Relaxed structures: NaHf2Cl6

In NaHf2Cl6, every Na atom was replaced by Li, K or Rb. Each began in the structure of NaHf2Cl6, and the atoms and the lattice relaxed within its symmetry.

NaHf2Cl6 (P-31m), unstable to distortion according to a learned potential, relaxed in PBEsol (VASP):
{"group": "P-31m", "cell": {"a": 5.915, "c": 7.068}, "sites": [["Cl", "6k", 0, 0.3313, 0.2802], ["Hf", "2d", "1/3", "2/3", 0.5], ["Na", "1a", 0, 0, 0]]}

NaHf2Cl6 (P-31m), unstable to distortion according to a learned potential, relaxed in LDA (our DFT code):
{"group": "P-31m", "cell": {"a": 5.855, "c": 6.847}, "sites": [["Cl", "6k", 0, 0.33, 0.2746], ["Hf", "2d", "1/3", "2/3", 0.5], ["Na", "1a", 0, 0, 0]]}

NaHf2Cl6 (P-31m), unstable to distortion according to a learned potential, relaxed in HSE06 (our DFT code):
{"group": "P-31m", "cell": {"a": 6.014, "c": 7.093}, "sites": [["Cl", "6k", 0, 0.326, 0.2837], ["Hf", "2d", "1/3", "2/3", 0.5], ["Na", "1a", 0, 0, 0]]}

LiHf2Cl6 (P-31m), unstable to distortion according to a learned potential, relaxed in PBEsol (VASP):
{"group": "P-31m", "cell": {"a": 5.9, "c": 6.244}, "sites": [["Cl", "6k", 0, 0.3263, 0.2535], ["Hf", "2d", "1/3", "2/3", 0.5], ["Li", "1a", 0, 0, 0]]}

LiHf2Cl6 (P-31m), unstable to distortion according to a learned potential, relaxed in LDA (our DFT code):
{"group": "P-31m", "cell": {"a": 5.847, "c": 6.045}, "sites": [["Cl", "6k", 0, 0.325, 0.2475], ["Hf", "2d", "1/3", "2/3", 0.5], ["Li", "1a", 0, 0, 0]]}

LiHf2Cl6 (P-31m), unstable to distortion according to a learned potential, relaxed in HSE06 (our DFT code):
{"group": "P-31m", "cell": {"a": 5.991, "c": 6.332}, "sites": [["Cl", "6k", 0, 0.3222, 0.2589], ["Hf", "2d", "1/3", "2/3", 0.5], ["Li", "1a", 0, 0, 0]]}

KHf2Cl6 (P-31m), unstable to distortion according to a learned potential, relaxed in PBEsol (VASP):
{"group": "P-31m", "cell": {"a": 5.918, "c": 7.94}, "sites": [["Cl", "6k", 0, 0.3293, 0.3051], ["Hf", "2d", "1/3", "2/3", 0.5], ["K", "1a", 0, 0, 0]]}

KHf2Cl6 (P-31m), unstable to distortion according to a learned potential, relaxed in LDA (our DFT code):
{"group": "P-31m", "cell": {"a": 5.847, "c": 7.754}, "sites": [["Cl", "6k", 0, 0.3258, 0.3024], ["Hf", "2d", "1/3", "2/3", 0.5], ["K", "1a", 0, 0, 0]]}

KHf2Cl6 (P-31m), unstable to distortion according to a learned potential, relaxed in HSE06 (our DFT code):
{"group": "P-31m", "cell": {"a": 6.019, "c": 7.999}, "sites": [["Cl", "6k", 0, 0.3258, 0.3082], ["Hf", "2d", "1/3", "2/3", 0.5], ["K", "1a", 0, 0, 0]]}

RbHf2Cl6 (P-31m), unstable to distortion according to a learned potential, relaxed in PBEsol (VASP):
{"group": "P-31m", "cell": {"a": 5.921, "c": 8.273}, "sites": [["Cl", "6k", 0, 0.3294, 0.3129], ["Hf", "2d", "1/3", "2/3", 0.5], ["Rb", "1a", 0, 0, 0]]}

RbHf2Cl6 (P-31m), unstable to distortion according to a learned potential, relaxed in LDA (our DFT code):
{"group": "P-31m", "cell": {"a": 5.85, "c": 8.107}, "sites": [["Cl", "6k", 0, 0.3255, 0.3112], ["Hf", "2d", "1/3", "2/3", 0.5], ["Rb", "1a", 0, 0, 0]]}

RbHf2Cl6 (P-31m), unstable to distortion according to a learned potential, relaxed in HSE06 (our DFT code):
{"group": "P-31m", "cell": {"a": 6.02, "c": 8.37}, "sites": [["Cl", "6k", 0, 0.3301, 0.3148], ["Hf", "2d", "1/3", "2/3", 0.5], ["Rb", "1a", 0, 0, 0]]}
